Relaxed structures: Ca4LuB3O10

One point defect at a time was put into Ca4LuB3O10: B vacancy (site 2 of 2); O vacancy (site 4 of 6); O vacancy (site 5 of 6). The perfect cell has 36 atoms. Its lattice was held, and the atoms relaxed.

Ca4LuB3O10 (Cm), relaxed in HSE06:
{"group": "Cm", "cell": {"a": 8.047, "b": 15.986, "c": 3.499, "beta": 101.16}, "sites": [["B", "2a", 0.2284, 0.5, 0.3727], ["B", "4b", 0.3038, 0.1938, 0.7515], ["Ca", "4b", 0.1167, 0.3176, 0.3242], ["Ca", "4b", 0.4989, 0.3882, 0.0003], ["Lu", "2a", 0.362, 0, 0.68], ["O", "2a", 0.0538, 0.5, 0.2799], ["O", "2a", 0.1931, 0, 0.1015], ["O", "4b", 0.1445, 0.1745, 0.5554], ["O", "4b", 0.3145, 0.4256, 0.4189], ["O", "4b", 0.3282, 0.2682, 0.948], ["O", "4b", 0.4374, 0.1393, 0.7481]]}

Ca4LuB3O10 (Cm), relaxed in r2SCAN+D4:
{"group": "Cm", "cell": {"a": 8.024, "b": 15.909, "c": 3.476, "beta": 101.02}, "sites": [["B", "2a", 0.2726, 0, 0.628], ["B", "4b", 0.1954, 0.3066, 0.247], ["Ca", "4b", 0.0018, 0.1115, 0.9992], ["Ca", "4b", 0.384, 0.183, 0.6792], ["Lu", "2a", 0.1387, 0.5, 0.3228], ["O", "2a", 0.308, 0.5, 0.9], ["O", "2a", 0.4475, 0, 0.7254], ["O", "4b", 0.0617, 0.3615, 0.256], ["O", "4b", 0.1694, 0.2323, 0.0445], ["O", "4b", 0.1858, 0.0748, 0.5795], ["O", "4b", 0.3557, 0.3256, 0.4431]]}

A neutral B vacancy (site 2 of 2) in Ca4LuB3O10 (Cm), 36-atom cell, spin-polarized, relaxed in HSE06:
35
Lattice="-1.3271 0 6.8718 8.0472 0 -0.0321 4.0236 7.9928 -0.016" pbc="T T T"
Ca 4.002 6.296 0.073
O 1.453 0.047 0.398
Ca 4.373 3.004 0.752
O 8.294 7.897 0.859
B 5.592 0.117 1.232
Ca 8.863 5.291 1.224
O 6.125 1.372 1.282
O 10.39 7.017 1.542
O 8.748 2.932 1.901
O 4.878 5.079 1.942
Lu 6.495 7.955 2.311
O 2.937 2.184 2.406
B 1.919 3.118 2.528
B 6.02 4.834 2.68
O 7.065 5.755 2.655
Ca 7.334 1.742 3.269
O 2.125 4.252 3.268
O 6.118 3.72 3.473
Ca 3.382 6.19 3.459
O 0.808 0 3.703
O 3.631 0.144 4.436
Ca 4.06 2.668 4.382
Ca 8.311 4.852 4.685
B 9.002 7.972 4.701
O 5.752 1.119 4.831
O 9.582 6.75 4.857
O 0.699 2.634 5.537
O 4.312 5.71 5.453
O 1.966 2.025 5.654
Lu 5.701 7.714 5.707
B 5.302 4.892 5.943
O 6.533 5.511 6.065
O 5.04 3.611 6.325
Ca 6.761 1.916 6.822
O 1.273 4.452 6.849

A neutral B vacancy (site 2 of 2) in Ca4LuB3O10 (Cm), 36-atom cell, spin-polarized, relaxed in PBEsol:
35
Lattice="-1.3093 0 6.8179 8.0149 0 -0.0173 4.0074 7.9451 -0.0086" pbc="T T T"
O 2.602 4.464 0.005
Ca 3.961 6.262 0.097
O 1.443 0.06 0.399
Ca 4.324 3.042 0.734
O 8.254 7.837 0.839
B 5.559 0.145 1.234
Ca 8.868 5.276 1.239
O 6.072 1.416 1.27
O 10.363 7.019 1.599
O 8.707 2.921 1.892
O 4.873 5.049 1.954
Lu 6.469 7.897 2.303
O 2.942 2.15 2.371
B 1.922 3.093 2.506
B 6.025 4.808 2.696
O 7.072 5.735 2.669
Ca 7.307 1.711 3.234
O 2.143 4.218 3.27
O 6.125 3.69 3.499
Ca 3.377 6.151 3.452
O 4.821 7.939 3.671
Ca 4.079 2.657 4.321
O 3.604 0.157 4.419
Ca 8.315 4.804 4.701
B 8.968 7.927 4.685
O 5.744 1.124 4.799
O 9.552 6.701 4.844
O 0.689 2.548 5.407
O 4.304 5.697 5.434
O 1.94 1.984 5.554
Lu 5.68 7.617 5.681
B 5.287 4.85 5.914
O 6.53 5.458 6.044
O 5.001 3.565 6.281
Ca 6.722 1.908 6.776

A neutral B vacancy (site 2 of 2) in Ca4LuB3O10 (Cm), 36-atom cell, spin-polarized, relaxed in r2SCAN:
35
Lattice="-1.3163 0 6.8447 8.0428 0 -0.0202 4.0214 7.9722 -0.0101" pbc="T T T"
Ca 3.985 6.281 0.086
O 1.453 0.053 0.399
Ca 4.357 3.016 0.742
O 8.29 7.875 0.851
B 5.584 0.136 1.236
Ca 8.878 5.288 1.236
O 6.107 1.398 1.28
O 10.392 7.028 1.579
O 8.743 2.932 1.909
O 4.885 5.065 1.951
Lu 6.494 7.929 2.311
O 2.94 2.164 2.388
B 1.925 3.105 2.523
B 6.032 4.823 2.691
O 7.077 5.747 2.664
Ca 7.332 1.723 3.259
O 2.146 4.232 3.275
O 6.132 3.71 3.492
Ca 3.384 6.173 3.458
O 4.838 7.968 3.682
O 3.625 0.146 4.428
Ca 4.074 2.677 4.354
Ca 8.322 4.827 4.689
B 8.997 7.952 4.699
O 5.752 1.121 4.822
O 9.58 6.729 4.855
O 4.317 5.695 5.444
O 0.694 2.583 5.468
O 1.968 2.003 5.598
Lu 5.704 7.67 5.696
B 5.308 4.874 5.937
O 6.543 5.494 6.056
O 5.043 3.593 6.319
Ca 6.755 1.917 6.805
O 1.287 4.458 6.835

A neutral B vacancy (site 2 of 2) in Ca4LuB3O10 (Cm), 36-atom cell, spin-polarized, relaxed in r2SCAN+D4:
35
Lattice="-1.3128 0 6.8271 8.024 0 -0.0196 4.012 7.9543 -0.0098" pbc="T T T"
Ca 3.975 6.266 0.083
O 1.446 0.054 0.397
Ca 4.349 3.007 0.74
O 8.269 7.858 0.846
B 5.572 0.136 1.233
Ca 8.856 5.276 1.232
O 6.093 1.397 1.282
O 10.368 7.009 1.573
O 8.72 2.93 1.907
O 4.874 5.054 1.943
Lu 6.479 7.91 2.304
O 2.935 2.158 2.38
B 1.922 3.098 2.518
B 6.018 4.812 2.685
O 7.064 5.734 2.658
Ca 7.315 1.719 3.256
O 2.147 4.223 3.271
Ca 3.377 6.16 3.447
O 6.116 3.702 3.488
O 4.823 7.952 3.672
Ca 4.062 2.674 4.345
O 3.614 0.146 4.415
Ca 8.3 4.814 4.673
B 8.976 7.934 4.687
O 5.739 1.12 4.816
O 9.559 6.711 4.84
O 4.306 5.678 5.428
O 0.69 2.578 5.454
O 1.967 1.999 5.582
Lu 5.691 7.654 5.68
B 5.298 4.862 5.922
O 6.531 5.484 6.039
O 5.036 3.583 6.309
Ca 6.741 1.913 6.79
O 1.283 4.445 6.817

A neutral O vacancy (site 4 of 6) in Ca4LuB3O10 (Cm), 36-atom cell, relaxed in HSE06:
35
Lattice="-1.3271 0 6.8718 8.0472 0 -0.0321 4.0236 7.9928 -0.016" pbc="T T T"
Ca 4.012 6.244 -0.01
O 1.513 0.007 0.358
O 4.284 0.04 0.958
Ca 4.729 2.886 1.098
Ca 8.789 5.08 1.09
B 5.632 0.016 1.259
O 6.306 1.197 1.408
O 10.302 6.811 1.394
O 8.848 2.811 1.864
O 4.79 5.213 1.872
Lu 6.51 7.981 2.322
B 5.939 4.877 2.535
O 7.026 5.736 2.523
O 3.004 2.226 2.609
B 1.936 3.115 2.596
O 5.979 3.678 3.192
O 2.002 4.319 3.25
Ca 7.373 1.798 3.407
Ca 3.352 6.238 3.41
O 0.859 0.008 3.794
O 7.72 7.796 4.409
Ca 4.103 2.918 4.549
Ca 8.105 5.217 4.53
B 9.081 7.847 4.7
O 5.619 1.098 4.846
O 8.144 2.844 5.289
O 4.135 5.245 5.317
Lu 5.851 7.988 5.763
O 2.326 2.246 5.97
B 1.263 3.141 5.966
B 5.273 4.896 5.995
O 6.358 5.754 6.019
O 5.313 3.678 6.62
O 1.351 4.346 6.617
Ca 6.716 1.79 6.83

A neutral O vacancy (site 4 of 6) in Ca4LuB3O10 (Cm), 36-atom cell, relaxed in PBEsol:
35
Lattice="-1.3093 0 6.8179 8.0149 0 -0.0173 4.0074 7.9451 -0.0086" pbc="T T T"
Ca 3.993 6.213 -0.006
O 1.503 0.008 0.355
O 4.257 0.045 0.946
Ca 4.708 2.868 1.095
Ca 8.759 5.042 1.093
B 5.609 0.017 1.258
O 6.288 1.202 1.412
O 10.264 6.757 1.406
O 8.809 2.794 1.865
O 4.762 5.182 1.862
Lu 6.483 7.931 2.307
B 5.921 4.848 2.527
O 7.014 5.711 2.506
O 3.009 2.198 2.595
B 1.936 3.093 2.589
O 5.963 3.646 3.194
O 2.005 4.299 3.255
Ca 7.349 1.784 3.394
Ca 3.343 6.206 3.389
O 0.857 0.009 3.765
O 7.692 7.736 4.379
Ca 4.094 2.909 4.521
Ca 8.081 5.19 4.505
B 9.056 7.793 4.68
O 5.607 1.101 4.824
O 8.108 2.834 5.261
O 4.12 5.216 5.283
Lu 5.834 7.939 5.722
O 2.337 2.22 5.92
B 1.27 3.123 5.924
B 5.265 4.869 5.967
O 6.357 5.73 5.984
O 5.305 3.647 6.6
O 1.366 4.328 6.589
Ca 6.701 1.777 6.789

A neutral O vacancy (site 4 of 6) in Ca4LuB3O10 (Cm), 36-atom cell, relaxed in r2SCAN:
35
Lattice="-1.3163 0 6.8447 8.0428 0 -0.0202 4.0214 7.9722 -0.0101" pbc="T T T"
Ca 4.005 6.232 -0.005
O 1.511 0.008 0.356
O 4.278 0.041 0.95
Ca 4.721 2.884 1.093
Ca 8.783 5.059 1.088
B 5.626 0.017 1.262
O 6.301 1.199 1.416
O 10.295 6.788 1.407
O 8.845 2.801 1.874
O 4.786 5.197 1.875
Lu 6.508 7.962 2.317
B 5.943 4.87 2.536
O 7.03 5.733 2.508
O 3.013 2.212 2.597
B 1.942 3.102 2.595
O 5.994 3.676 3.209
O 2.011 4.304 3.26
Ca 7.371 1.79 3.406
Ca 3.35 6.225 3.403
O 0.86 0.008 3.78
O 7.717 7.779 4.391
Ca 4.106 2.913 4.534
Ca 8.101 5.196 4.513
B 9.081 7.821 4.695
O 5.623 1.098 4.841
O 8.145 2.842 5.285
O 4.138 5.229 5.307
Lu 5.856 7.966 5.743
O 2.338 2.228 5.94
B 1.274 3.129 5.95
B 5.281 4.887 5.985
O 6.368 5.748 5.996
O 5.329 3.673 6.622
O 1.373 4.327 6.618
Ca 6.719 1.783 6.815

A neutral O vacancy (site 4 of 6) in Ca4LuB3O10 (Cm), 36-atom cell, relaxed in r2SCAN+D4:
35
Lattice="-1.3128 0 6.8271 8.024 0 -0.0196 4.012 7.9543 -0.0098" pbc="T T T"
Ca 3.994 6.221 -0.007
O 1.503 0.008 0.353
O 4.265 0.045 0.944
Ca 4.709 2.88 1.089
Ca 8.762 5.042 1.084
B 5.611 0.018 1.258
O 6.288 1.199 1.414
O 10.269 6.771 1.404
O 8.824 2.792 1.871
O 4.773 5.187 1.87
Lu 6.492 7.944 2.31
B 5.929 4.86 2.53
O 7.017 5.721 2.498
O 3.01 2.206 2.592
B 1.939 3.094 2.591
O 5.982 3.669 3.205
O 2.007 4.295 3.257
Ca 7.354 1.784 3.398
Ca 3.34 6.214 3.395
O 0.854 0.009 3.768
O 7.699 7.758 4.376
Ca 4.099 2.908 4.523
Ca 8.083 5.183 4.499
B 9.061 7.799 4.683
O 5.611 1.095 4.831
O 8.124 2.838 5.273
O 4.127 5.218 5.294
Lu 5.842 7.948 5.727
O 2.336 2.222 5.921
B 1.273 3.122 5.936
B 5.27 4.877 5.972
O 6.357 5.736 5.98
O 5.319 3.664 6.611
O 1.373 4.316 6.607
Ca 6.704 1.777 6.798

A neutral O vacancy (site 5 of 6) in Ca4LuB3O10 (Cm), 36-atom cell, relaxed in HSE06:
35
Lattice="-1.3271 0 6.8718 8.0472 0 -0.0321 4.0236 7.9928 -0.016" pbc="T T T"
Ca 8.062 1.773 -0.013
O 5.505 7.958 0.326
O 4.277 0.066 0.955
Ca 4.754 2.824 1.119
Ca 8.72 5.013 1.071
B 9.649 7.969 1.229
O 10.265 6.747 1.304
O 6.334 1.131 1.462
O 8.837 2.742 1.889
O 4.786 5.153 1.864
Lu 2.453 0.017 2.328
B 5.947 4.88 2.531
O 7.008 5.776 2.5
O 3.021 2.236 2.604
B 1.946 3.107 2.558
O 6.05 3.705 3.225
O 1.983 4.336 3.153
Ca 3.344 6.21 3.378
Ca 7.392 1.807 3.457
O 0.822 0.006 3.79
O 7.638 7.977 4.371
Ca 8.093 5.11 4.469
Ca 4.073 2.926 4.562
B 4.959 0.001 4.699
O 9.659 6.808 4.814
O 5.608 1.195 4.877
O 4.182 5.203 5.284
O 8.202 2.912 5.386
Lu 1.798 0.003 5.769
O 2.327 2.252 6.012
B 5.319 4.896 5.982
O 6.394 5.771 5.979
B 1.327 3.223 6.067
O 5.375 3.715 6.675
Ca 2.69 6.142 6.82

A neutral O vacancy (site 5 of 6) in Ca4LuB3O10 (Cm), 36-atom cell, relaxed in PBEsol:
35
Lattice="-1.3093 0 6.8179 8.0149 0 -0.0173 4.0074 7.9451 -0.0086" pbc="T T T"
Ca 8.025 1.751 0.006
O 5.475 7.903 0.33
O 4.253 0.088 0.939
Ca 4.742 2.793 1.118
Ca 8.689 4.955 1.067
B 9.61 7.918 1.235
O 10.218 6.683 1.303
O 6.326 1.124 1.485
O 8.805 2.71 1.889
O 4.757 5.111 1.855
Lu 2.44 0.021 2.305
B 1.953 3.085 2.545
B 5.932 4.853 2.521
O 6.995 5.757 2.473
O 3.034 2.211 2.593
O 1.98 4.318 3.148
O 6.047 3.682 3.233
Ca 3.335 6.181 3.349
Ca 7.372 1.801 3.457
O 0.82 0.008 3.761
O 7.604 7.916 4.338
Ca 8.064 5.095 4.44
Ca 4.065 2.923 4.533
B 4.944 0.002 4.671
O 9.641 6.76 4.796
O 5.588 1.206 4.858
O 4.171 5.176 5.243
O 8.161 2.915 5.381
Lu 1.796 0.002 5.722
O 6.392 5.749 5.946
O 2.331 2.235 5.963
B 1.335 3.218 6.039
B 5.311 4.87 5.952
O 5.365 3.687 6.657
Ca 2.689 6.095 6.769

A neutral O vacancy (site 5 of 6) in Ca4LuB3O10 (Cm), 36-atom cell, relaxed in r2SCAN:
35
Lattice="-1.3163 0 6.8447 8.0428 0 -0.0202 4.0214 7.9722 -0.0101" pbc="T T T"
Ca 8.052 1.761 0.004
O 5.499 7.933 0.331
O 4.275 0.083 0.946
Ca 4.756 2.803 1.117
Ca 8.718 4.976 1.066
B 9.643 7.945 1.238
O 10.251 6.715 1.306
O 6.342 1.121 1.487
O 8.838 2.726 1.901
O 4.781 5.131 1.864
Lu 2.452 0.018 2.316
B 5.951 4.87 2.528
O 7.012 5.771 2.479
O 3.032 2.218 2.596
B 1.955 3.091 2.559
O 6.066 3.702 3.238
O 1.995 4.318 3.163
Ca 3.345 6.202 3.362
Ca 7.392 1.805 3.469
O 0.826 0.008 3.776
O 7.635 7.944 4.354
Ca 4.073 2.934 4.544
Ca 8.089 5.106 4.451
B 4.958 0.002 4.688
O 9.667 6.791 4.809
O 5.6 1.202 4.876
O 4.192 5.197 5.266
O 8.195 2.918 5.398
Lu 1.804 0.004 5.746
O 2.333 2.241 5.981
B 5.328 4.89 5.971
O 6.406 5.766 5.963
B 1.337 3.225 6.059
O 5.383 3.71 6.675
Ca 2.696 6.121 6.794

A neutral O vacancy (site 5 of 6) in Ca4LuB3O10 (Cm), 36-atom cell, relaxed in r2SCAN+D4:
35
Lattice="-1.3128 0 6.8271 8.024 0 -0.0196 4.012 7.9543 -0.0098" pbc="T T T"
Ca 8.031 1.752 0.004
O 5.482 7.912 0.328
O 4.264 0.089 0.939
Ca 4.748 2.794 1.113
Ca 8.699 4.955 1.059
B 9.62 7.925 1.236
O 10.223 6.694 1.301
O 6.331 1.116 1.49
O 8.82 2.714 1.897
O 4.767 5.116 1.86
Lu 2.444 0.02 2.308
B 5.939 4.86 2.52
O 6.998 5.761 2.466
O 3.032 2.211 2.59
B 1.954 3.082 2.554
O 6.058 3.696 3.234
O 1.991 4.308 3.16
Ca 3.336 6.192 3.352
Ca 7.376 1.802 3.465
O 0.821 0.009 3.766
O 7.616 7.923 4.339
Ca 8.069 5.097 4.437
Ca 4.064 2.933 4.532
B 4.946 0.002 4.675
O 9.647 6.775 4.798
O 5.584 1.203 4.865
O 4.182 5.187 5.251
O 8.171 2.918 5.391
Lu 1.799 0.005 5.731
O 6.395 5.755 5.948
O 2.329 2.239 5.964
B 1.334 3.224 6.049
B 5.317 4.88 5.958
O 5.371 3.702 6.663
Ca 2.687 6.102 6.776
